Relaxed structures: WSe3

Biaxial strain was applied to WSe3 in the (001) plane. Positive strain is tensile. The atoms and the rest of the lattice relaxed, so that the only stress is the imposed one.

WSe3 (P4/ncc), unstable to distortion according to a learned potential, relaxed in r2SCAN+D3(BJ) (VASP):
{"group": "P4/ncc", "origin": 2, "cell": {"a": 6.174, "c": 11.991}, "sites": [["Se", "4c", 0.25, 0.25, 0.0085], ["Se", "8f", 0.1036, 0.6036, 0.25], ["W", "4c", 0.25, 0.25, 0.1951]]}

WSe3 (P4/ncc), unstable to distortion according to a learned potential, relaxed in optB88-vdW (CP2K):
{"group": "P4/ncc", "origin": 2, "cell": {"a": 6.282, "c": 12.05}, "sites": [["Se", "4c", 0.25, 0.25, 0.0077], ["Se", "8f", 0.1013, 0.6013, 0.25], ["W", "4c", 0.25, 0.25, 0.1957]]}

WSe3 (P4/ncc), -0.5% biaxial strain in the (001) plane, relaxed in r2SCAN+D3(BJ) (VASP):
{"group": "P4/ncc", "origin": 2, "cell": {"a": 6.144, "c": 12.059}, "sites": [["Se", "4c", 0.25, 0.25, 0.0084], ["Se", "8f", 0.1037, 0.6037, 0.25], ["W", "4c", 0.25, 0.25, 0.194]]}

WSe3 (P4/ncc), -0.5% biaxial strain in the (001) plane, relaxed in PBE+D3(BJ) (GPAW):
{"group": "P4/ncc", "origin": 2, "cell": {"a": 6.171, "c": 11.649}, "sites": [["Se", "4c", 0.25, 0.25, 0.0003], ["Se", "8f", 0.1039, 0.6039, 0.25], ["W", "4c", 0.25, 0.25, 0.1935]]}

WSe3 (P4/ncc), -0.5% biaxial strain in the (001) plane, relaxed in optB88-vdW (CP2K):
{"group": "P4/ncc", "origin": 2, "cell": {"a": 6.251, "c": 12.12}, "sites": [["Se", "4c", 0.25, 0.25, 0.0077], ["Se", "8f", 0.1014, 0.6015, 0.25], ["W", "4c", 0.25, 0.25, 0.1946]]}

WSe3 (P4/ncc), -1% biaxial strain in the (001) plane, relaxed in r2SCAN+D3(BJ) (VASP):
{"group": "P4/ncc", "origin": 2, "cell": {"a": 6.113, "c": 12.127}, "sites": [["Se", "4c", 0.25, 0.25, 0.0083], ["Se", "8f", 0.1037, 0.6037, 0.25], ["W", "4c", 0.25, 0.25, 0.1929]]}

WSe3 (P4/ncc), -1% biaxial strain in the (001) plane, relaxed in optB88-vdW (CP2K):
{"group": "P4/ncc", "origin": 2, "cell": {"a": 6.219, "c": 12.189}, "sites": [["Se", "4c", 0.25, 0.25, 0.0076], ["Se", "8f", 0.1016, 0.6016, 0.25], ["W", "4c", 0.25, 0.25, 0.1935]]}

WSe3 (P4/ncc), -1.5% biaxial strain in the (001) plane, relaxed in r2SCAN+D3(BJ) (VASP):
{"group": "P4/ncc", "origin": 2, "cell": {"a": 6.082, "c": 12.194}, "sites": [["Se", "4c", 0.25, 0.25, 0.0081], ["Se", "8f", 0.1038, 0.6038, 0.25], ["W", "4c", 0.25, 0.25, 0.1917]]}

WSe3 (P4/ncc), -1.5% biaxial strain in the (001) plane, relaxed in PBE+D3(BJ) (GPAW):
{"group": "P4/ncc", "origin": 2, "cell": {"a": 6.109, "c": 11.826}, "sites": [["Se", "4c", 0.25, 0.25, 0.0006], ["Se", "8f", 0.1038, 0.6038, 0.25], ["W", "4c", 0.25, 0.25, 0.1909]]}

WSe3 (P4/ncc), -1.5% biaxial strain in the (001) plane, relaxed in optB88-vdW (CP2K):
{"group": "P4/ncc", "origin": 2, "cell": {"a": 6.188, "c": 12.26}, "sites": [["Se", "4c", 0.25, 0.25, 0.0075], ["Se", "8f", 0.1017, 0.6017, 0.25], ["W", "4c", 0.25, 0.25, 0.1924]]}

WSe3 (P4/ncc), -1.5% biaxial strain in the (001) plane, other dimensions held, relaxed in r2SCAN+D3(BJ) (VASP):
{"group": "P4/ncc", "origin": 2, "cell": {"a": 6.082, "c": 11.99}, "sites": [["Se", "4c", 0.25, 0.25, 0.0048], ["Se", "8f", 0.1041, 0.6041, 0.25], ["W", "4c", 0.25, 0.25, 0.1914]]}

WSe3 (P4/ncc), -1.5% biaxial strain in the (001) plane, other dimensions held, relaxed in PBE+D3(BJ) (GPAW):
{"group": "P4/ncc", "origin": 2, "cell": {"a": 6.109, "c": 11.552}, "sites": [["Se", "4c", 0.25, 0.25, 0.4962], ["Se", "8f", 0.1043, 0.6043, 0.25], ["W", "4c", 0.25, 0.25, 0.1909]]}

WSe3 (P4/ncc), -1.5% biaxial strain in the (001) plane, other dimensions held, relaxed in optB88-vdW (CP2K):
{"group": "P4/ncc", "origin": 2, "cell": {"a": 6.188, "c": 12.049}, "sites": [["Se", "4c", 0.25, 0.25, 0.0042], ["Se", "8f", 0.102, 0.602, 0.25], ["W", "4c", 0.25, 0.25, 0.1921]]}
